Relaxed structures: Cd3ZnS2Se2

In Cd3ZnS2Se2, every Zn atom was replaced by Mg or Hg. Each began in the structure of Cd3ZnS2Se2, and the atoms and the lattice relaxed within its symmetry.

Cd3ZnS2Se2 (P3m1), relaxed in r2SCAN (our DFT code):
{"group": "P3m1", "cell": {"a": 4.157, "c": 13.663}, "sites": [["Cd", "1b", "1/3", "2/3", 0.5014], ["Cd", "1c", "2/3", "1/3", 0.2537], ["Cd", "1c", "2/3", "1/3", 0.75], ["S", "1b", "1/3", "2/3", 0.6875], ["S", "1c", "2/3", "1/3", 0.4393], ["Se", "1b", "1/3", "2/3", 0.1786], ["Se", "1c", "2/3", "1/3", 0.9447], ["Zn", "1b", "1/3", "2/3", 0.9989]]}

Cd3ZnS2Se2 (P3m1), relaxed in PBEsol (our DFT code):
{"group": "P3m1", "cell": {"a": 4.123, "c": 13.55}, "sites": [["Cd", "1b", "1/3", "2/3", 0.5014], ["Cd", "1c", "2/3", "1/3", 0.2543], ["Cd", "1c", "2/3", "1/3", 0.7496], ["S", "1b", "1/3", "2/3", 0.6875], ["S", "1c", "2/3", "1/3", 0.4396], ["Se", "1b", "1/3", "2/3", 0.1788], ["Se", "1c", "2/3", "1/3", 0.9443], ["Zn", "1b", "1/3", "2/3", 0.9985]]}

Cd3ZnS2Se2 (P3m1), relaxed in PBEsol+D3 (SIESTA):
{"group": "P3m1", "cell": {"a": 4.11, "c": 13.436}, "sites": [["Cd", "1b", "1/3", "2/3", 0.5011], ["Cd", "1c", "2/3", "1/3", 0.255], ["Cd", "1c", "2/3", "1/3", 0.7485], ["S", "1b", "1/3", "2/3", 0.6878], ["S", "1c", "2/3", "1/3", 0.4408], ["Se", "1b", "1/3", "2/3", 0.1796], ["Se", "1c", "2/3", "1/3", 0.9437], ["Zn", "1b", "1/3", "2/3", 0.9976]]}

Cd3MgS2Se2 (P3m1), relaxed in r2SCAN (our DFT code):
{"group": "P3m1", "cell": {"a": 4.221, "c": 13.72}, "sites": [["Cd", "1b", "1/3", "2/3", 0.5004], ["Cd", "1c", "2/3", "1/3", 0.2574], ["Cd", "1c", "2/3", "1/3", 0.7445], ["Mg", "1b", "1/3", "2/3", 0.9978], ["S", "1b", "1/3", "2/3", 0.6865], ["S", "1c", "2/3", "1/3", 0.4429], ["Se", "1b", "1/3", "2/3", 0.1859], ["Se", "1c", "2/3", "1/3", 0.9385]]}

Cd3MgS2Se2 (P3m1), relaxed in PBEsol (our DFT code):
{"group": "P3m1", "cell": {"a": 4.189, "c": 13.628}, "sites": [["Cd", "1b", "1/3", "2/3", 0.5004], ["Cd", "1c", "2/3", "1/3", 0.2584], ["Cd", "1c", "2/3", "1/3", 0.7435], ["Mg", "1b", "1/3", "2/3", 0.9979], ["S", "1b", "1/3", "2/3", 0.6861], ["S", "1c", "2/3", "1/3", 0.4434], ["Se", "1b", "1/3", "2/3", 0.1871], ["Se", "1c", "2/3", "1/3", 0.937]]}

Cd3HgS2Se2 (P3m1), relaxed in PBEsol (our DFT code):
{"group": "P3m1", "cell": {"a": 4.222, "c": 13.763}, "sites": [["Cd", "1b", "1/3", "2/3", 0.4998], ["Cd", "1c", "2/3", "1/3", 0.2615], ["Cd", "1c", "2/3", "1/3", 0.7382], ["Hg", "1b", "1/3", "2/3", 0.0015], ["S", "1b", "1/3", "2/3", 0.6839], ["S", "1c", "2/3", "1/3", 0.4451], ["Se", "1b", "1/3", "2/3", 0.1936], ["Se", "1c", "2/3", "1/3", 0.9304]]}

Cd3HgS2Se2 (P3m1), relaxed in PBEsol+D3 (SIESTA):
{"group": "P3m1", "cell": {"a": 4.203, "c": 13.612}, "sites": [["Cd", "1b", "1/3", "2/3", 0.4995], ["Cd", "1c", "2/3", "1/3", 0.2626], ["Cd", "1c", "2/3", "1/3", 0.7366], ["Hg", "1b", "1/3", "2/3", 0.0005], ["S", "1b", "1/3", "2/3", 0.6845], ["S", "1c", "2/3", "1/3", 0.4467], ["Se", "1b", "1/3", "2/3", 0.1938], ["Se", "1c", "2/3", "1/3", 0.9299]]}
